Relaxed structures: HgZn3Te4

In HgZn3Te4, one Te atom in 16 (site 1 of 4) was replaced by Cl or Bi. All runs used one cell of 32 atoms, in which the atoms and the lattice relaxed.

HgZn3Te4 (Pm), relaxed in r2SCAN (our DFT code):
{"group": "Pm", "cell": {"a": 7.234, "b": 4.382, "c": 7.617, "beta": 90.01}, "sites": [["Hg", "1a", 0.9935, 0, 0.1631], ["Te", "1a", 0.1322, 0, 0.8183], ["Te", "1a", 0.6049, 0, 0.1653], ["Te", "1b", 0.1363, 0.5, 0.3495], ["Te", "1b", 0.6311, 0.5, 0.6682], ["Zn", "1a", 0.5007, 0, 0.8285], ["Zn", "1b", 0.5017, 0.5, 0.3391], ["Zn", "1b", 0.9995, 0.5, 0.6681]]}

HgZn3Te4 (Pm), relaxed in PBEsol (our DFT code):
{"group": "Pm", "cell": {"a": 7.17, "b": 4.348, "c": 7.552, "beta": 90.0}, "sites": [["Hg", "1a", 0.9943, 0, 0.1631], ["Te", "1a", 0.1319, 0, 0.8182], ["Te", "1a", 0.6054, 0, 0.1652], ["Te", "1b", 0.1362, 0.5, 0.3494], ["Te", "1b", 0.6305, 0.5, 0.6683], ["Zn", "1a", 0.5006, 0, 0.8285], ["Zn", "1b", 0.5023, 0.5, 0.3389], ["Zn", "1b", 0.9989, 0.5, 0.6685]]}

HgZn3Te4 (Pm), relaxed in HSE06 (our DFT code):
{"group": "Pm", "cell": {"a": 7.252, "b": 4.404, "c": 7.644, "beta": 90.0}, "sites": [["Hg", "1a", 0.005, 0, 0.1637], ["Te", "1a", 0.3928, 0, 0.1655], ["Te", "1a", 0.8689, 0, 0.8196], ["Te", "1b", 0.37, 0.5, 0.6681], ["Te", "1b", 0.865, 0.5, 0.3478], ["Zn", "1a", 0.4995, 0, 0.8291], ["Zn", "1b", 0.0007, 0.5, 0.668], ["Zn", "1b", 0.4983, 0.5, 0.3383]]}

HgZn3Te4 (Pm), relaxed in LDA (CP2K):
{"group": "Pm", "cell": {"a": 7.126, "b": 4.318, "c": 7.503, "beta": 90.01}, "sites": [["Hg", "1a", 0.9941, 0, 0.163], ["Te", "1a", 0.1323, 0, 0.8177], ["Te", "1a", 0.6047, 0, 0.1651], ["Te", "1b", 0.1365, 0.5, 0.35], ["Te", "1b", 0.6307, 0.5, 0.6682], ["Zn", "1a", 0.5008, 0, 0.8283], ["Zn", "1b", 0.5023, 0.5, 0.3389], ["Zn", "1b", 0.9987, 0.5, 0.6687]]}

Cl substituting for Te (site 1 of 4) in HgZn3Te4 (Pm), 1 in 16, relaxed in r2SCAN (our DFT code):
32
Lattice="-7.1479 0 -7.6549 7.2859 0 -7.7867 7.2169 -8.8132 -0.0659" pbc="T T T"
Hg 7.474 -8.728 -14.303
Te 4.554 -4.404 -14.11
Zn 3.674 -6.61 -12.865
Zn 3.685 -2.208 -12.836
Te 1.066 -2.176 -12.712
Te 4.663 -6.61 -10.345
Zn 7.333 -6.61 -10.338
Zn 0.097 -2.223 -10.29
Te 4.639 -2.24 -10.315
Te -2.578 -2.166 -10.249
Te 0.995 -4.462 -9.231
Te 8.21 -4.377 -9.17
Zn 3.668 -8.764 -9.109
Zn 3.668 -4.455 -9.109
Te 0.993 -0.029 -9.104
Zn 3.523 -0.476 -8.745
Hg 0.188 -4.492 -6.517
Te 4.365 -4.382 -6.5
Hg 7.183 -4.32 -6.527
Hg -0.033 -0.087 -6.461
Te -2.852 -0.025 -6.434
Te 4.485 -0.003 -6.389
Zn 3.775 -6.61 -5.171
Te 8.205 -6.61 -5.225
Zn 3.616 -2.198 -5.115
Te 0.997 -2.231 -4.991
Te 1.158 -6.61 -4.887
Cl 4.841 -6.61 -2.999
Zn 7.243 -6.61 -2.835
Zn 0.029 -2.183 -2.569
Te 8.143 -8.758 -1.576
Zn 3.454 -3.931 -1.025

Cl substituting for Te (site 1 of 4) in HgZn3Te4 (Pm), 1 in 16, relaxed in PBEsol (our DFT code):
32
Lattice="-7.1047 0 -7.5703 7.2245 0 -7.6844 7.1646 -8.7576 -0.0571" pbc="T T T"
Hg 7.357 -8.7 -14.105
Te 4.502 -4.388 -13.928
Zn 3.633 -6.568 -12.677
Zn 3.66 -2.196 -12.678
Te 1.053 -2.175 -12.584
Te 4.615 -6.568 -10.197
Zn 7.263 -6.568 -10.231
Zn 0.093 -2.211 -10.169
Te 4.605 -2.238 -10.186
Te -2.56 -2.141 -10.129
Te 0.974 -4.432 -9.094
Te 8.147 -4.358 -9.071
Zn 3.631 -8.712 -8.981
Zn 3.631 -4.424 -8.981
Te 0.982 -0.021 -9.014
Zn 3.508 -0.44 -8.666
Hg 7.131 -4.313 -6.461
Te 11.607 -8.748 -6.358
Hg 0.132 -4.436 -6.421
Te 4.34 -4.354 -6.402
Hg -0.033 -0.066 -6.404
Te -2.825 -0.024 -6.345
Zn 3.744 -6.568 -5.087
Te 8.135 -6.568 -5.145
Zn 3.601 -2.183 -5.05
Te 0.993 -2.204 -4.957
Te 1.128 -6.568 -4.884
Cl 4.778 -6.568 -2.917
Zn 7.166 -6.568 -2.764
Zn 0.033 -2.168 -2.542
Te 8.079 -8.704 -1.523
Zn 3.448 -3.939 -1.039

Cl substituting for Te (site 1 of 4) in HgZn3Te4 (Pm), 1 in 16, relaxed in HSE06 (our DFT code):
32
Lattice="-7.2106 0 -7.6523 7.3405 0 -7.7754 7.2755 -8.8898 -0.0615" pbc="T T T"
Hg 7.47 -8.839 -14.251
Te 4.579 -4.44 -14.098
Zn 3.702 -6.667 -12.843
Zn 3.709 -2.219 -12.822
Te 1.07 -2.212 -12.733
Zn 7.401 -6.667 -10.358
Te 4.701 -6.667 -10.324
Zn 0.096 -2.254 -10.284
Te 4.673 -2.273 -10.298
Te -2.603 -2.172 -10.237
Te 0.995 -4.497 -9.176
Te 8.267 -4.415 -9.169
Zn 3.689 -8.834 -9.085
Zn 3.689 -4.501 -9.085
Te 0.992 -0.03 -9.107
Zn 3.535 -0.485 -8.752
Hg 0.129 -4.495 -6.476
Te 4.431 -4.421 -6.479
Hg 7.253 -4.389 -6.52
Hg -0.022 -0.056 -6.458
Te -2.844 -0.024 -6.418
Te 4.514 -0.005 -6.384
Zn 3.797 -6.667 -5.176
Te 8.281 -6.667 -5.21
Zn 3.644 -2.226 -5.108
Te 1.146 -6.667 -4.962
Te 1.005 -2.233 -5.019
Cl 4.894 -6.667 -3.006
Zn 7.31 -6.667 -2.796
Zn 0.032 -2.19 -2.571
Te 8.205 -8.838 -1.523
Zn 3.47 -3.96 -1.038

Cl substituting for Te (site 1 of 4) in HgZn3Te4 (Pm), 1 in 16, relaxed in LDA (CP2K):
32
Lattice="-7.0728 0 -7.5175 7.0859 0 -7.5317 7.0794 -8.659 -0.0071" pbc="T T T"
Hg 7.077 -8.648 -13.795
Te 4.296 -4.364 -13.811
Zn 3.517 -6.494 -12.483
Zn 3.582 -2.182 -12.518
Te 0.978 -2.179 -12.419
Te 4.445 -6.494 -10.022
Zn 7.054 -6.494 -10.024
Te -2.604 -2.173 -10.03
Zn 0.014 -2.16 -10.023
Te 4.476 -2.157 -10.037
Te 8.044 -8.645 -8.927
Te 0.897 -4.342 -8.889
Te 8.044 -4.344 -8.927
Zn 3.535 -4.329 -8.818
Zn -3.545 0 -8.811
Zn 3.587 -0.007 -8.816
Te 11.369 -8.625 -6.293
Hg -0.009 -4.34 -6.263
Te 4.273 -4.329 -6.277
Hg 7.048 -4.315 -6.342
Te -2.807 -0.001 -6.27
Hg -0.031 -0.014 -6.334
Zn 3.611 -6.494 -4.963
Zn 3.575 -2.147 -4.993
Te 1.008 -6.494 -4.852
Te 7.977 -6.494 -4.898
Te 0.972 -2.151 -4.895
Cl 4.498 -6.494 -2.511
Zn 7.039 -6.494 -2.499
Zn 0.007 -2.169 -2.498
Te 7.97 -8.647 -1.371
Zn 3.581 -4.322 -1.292

Bi substituting for Te (site 1 of 4) in HgZn3Te4 (Pm), 1 in 16, relaxed in r2SCAN (our DFT code):
32
Lattice="-7.2696 0 -7.6221 7.273 0 -7.6253 7.2713 -8.7347 -0.0016" pbc="T T T"
Te 4.401 -4.344 -13.979
Hg -0.064 -0.005 -14.035
Zn 3.681 -6.551 -12.671
Te 0.996 -2.182 -12.585
Zn 3.649 -2.17 -12.64
Te 4.602 -6.551 -10.158
Zn 7.271 -6.551 -10.166
Zn -0.011 -2.196 -10.156
Te 4.597 -2.165 -10.15
Te -2.674 -2.202 -10.149
Te 1.005 -4.363 -9.012
Te 8.215 -4.355 -8.999
Te 0.943 -0.012 -8.997
Zn 10.889 -8.705 -8.924
Zn 3.665 -4.352 -8.939
Zn -3.606 -0.016 -8.938
Hg 7.202 -8.715 -6.373
Hg -0.066 -4.362 -6.411
Te 4.396 -4.367 -6.376
Hg 7.202 -4.387 -6.373
Te -2.875 0 -6.374
Te 4.4 -0.023 -6.355
Te 0.977 -6.551 -4.983
Zn 3.64 -6.551 -5.014
Te 8.308 -6.551 -4.959
Te 0.995 -2.185 -4.961
Zn 3.647 -2.198 -5.017
Bi 4.609 -6.551 -2.531
Zn 7.255 -6.551 -2.536
Zn -0.013 -2.172 -2.532
Te 1.003 -0.004 -1.388
Zn 3.616 -4.397 -1.299

Bi substituting for Te (site 1 of 4) in HgZn3Te4 (Pm), 1 in 16, relaxed in PBEsol (our DFT code):
32
Lattice="-7.2051 0 -7.5486 7.2101 0 -7.5534 7.2076 -8.6717 -0.0024" pbc="T T T"
Hg -0.057 -0.007 -13.897
Te 4.367 -4.312 -13.849
Zn 3.655 -6.504 -12.556
Te 0.987 -2.168 -12.465
Zn 3.621 -2.155 -12.522
Te 4.559 -6.504 -10.061
Zn 7.204 -6.504 -10.066
Zn -0.017 -2.182 -10.054
Te 4.552 -2.15 -10.051
Te -2.655 -2.186 -10.048
Te 0.997 -4.333 -8.926
Zn 3.637 -4.321 -8.855
Te 8.141 -4.322 -8.916
Zn -3.571 -0.015 -8.853
Te 0.933 -0.013 -8.914
Zn 10.792 -8.649 -8.843
Hg 7.145 -8.654 -6.312
Hg 7.145 -4.353 -6.312
Hg -0.06 -4.328 -6.346
Te 4.362 -4.336 -6.313
Te -2.846 0.001 -6.311
Te 4.365 -0.024 -6.298
Zn 3.608 -6.504 -4.976
Zn 3.618 -2.181 -4.971
Te 0.968 -6.504 -4.938
Te 8.235 -6.504 -4.915
Te 0.985 -2.168 -4.914
Bi 4.565 -6.504 -2.503
Zn 7.196 -6.504 -2.509
Zn -0.02 -2.154 -2.503
Te 0.994 -0.003 -1.375
Zn 3.582 -4.359 -1.29

Bi substituting for Te (site 1 of 4) in HgZn3Te4 (Pm), 1 in 16, relaxed in HSE06 (our DFT code):
32
Lattice="-7.2731 0 -7.6438 7.2784 0 -7.6488 7.2758 -8.8066 -0.0025" pbc="T T T"
Hg -0.047 -0.007 -14.056
Te 4.421 -4.384 -14.02
Zn 3.683 -6.605 -12.719
Zn 3.655 -2.193 -12.691
Te 0.987 -2.204 -12.634
Te 4.593 -6.605 -10.189
Zn 7.277 -6.605 -10.192
Te -2.687 -2.206 -10.179
Zn -0.01 -2.209 -10.181
Te 4.589 -2.197 -10.181
Zn 10.908 -8.785 -8.959
Te 0.987 -4.398 -9.024
Zn 3.664 -4.394 -8.964
Te 8.215 -4.393 -9.019
Zn -3.612 -0.01 -8.962
Te 0.939 -0.01 -9.016
Hg 7.223 -8.792 -6.389
Hg -0.05 -4.396 -6.41
Te 4.415 -4.4 -6.392
Hg 7.223 -4.418 -6.389
Te -2.861 -0.003 -6.39
Te 4.419 -0.019 -6.373
Te 0.97 -6.605 -5.008
Zn 3.648 -6.605 -5.05
Te 8.294 -6.605 -4.993
Te 0.984 -2.2 -4.988
Zn 3.652 -2.21 -5.045
Bi 4.597 -6.605 -2.538
Zn 7.266 -6.605 -2.542
Zn -0.012 -2.194 -2.535
Te 0.985 -0.005 -1.378
Zn 3.63 -4.424 -1.311

Bi substituting for Te (site 1 of 4) in HgZn3Te4 (Pm), 1 in 16, relaxed in LDA (CP2K):
32
Lattice="-7.1623 0 -7.5092 7.1617 0 -7.5086 7.162 -8.5984 0.0003" pbc="T T T"
Te 4.328 -4.275 -13.772
Hg -0.066 -0.005 -13.823
Zn 3.626 -6.449 -12.48
Te 0.979 -2.148 -12.391
Zn 3.595 -2.135 -12.449
Te 4.527 -6.449 -10.004
Zn 7.152 -6.449 -10.008
Te -2.641 -2.169 -9.995
Zn -0.022 -2.163 -9.997
Te 4.521 -2.13 -9.994
Te 0.988 -4.298 -8.88
Te 8.093 -4.287 -8.867
Te 0.931 -0.012 -8.867
Zn 10.728 -8.569 -8.791
Zn 3.609 -4.283 -8.804
Zn -3.553 -0.016 -8.804
Te 4.326 -8.595 -6.28
Hg 7.096 -8.582 -6.28
Hg -0.065 -4.294 -6.314
Te 4.326 -4.302 -6.28
Hg 7.096 -4.316 -6.28
Te 4.328 -0.024 -6.263
Te 0.966 -6.449 -4.905
Zn 3.591 -6.449 -4.933
Te 8.181 -6.449 -4.876
Te 0.98 -2.151 -4.882
Zn 3.596 -2.164 -4.94
Bi 4.535 -6.449 -2.49
Zn 7.138 -6.449 -2.491
Zn -0.022 -2.137 -2.488
Te 0.988 -0.001 -1.371
Zn 3.566 -4.329 -1.282
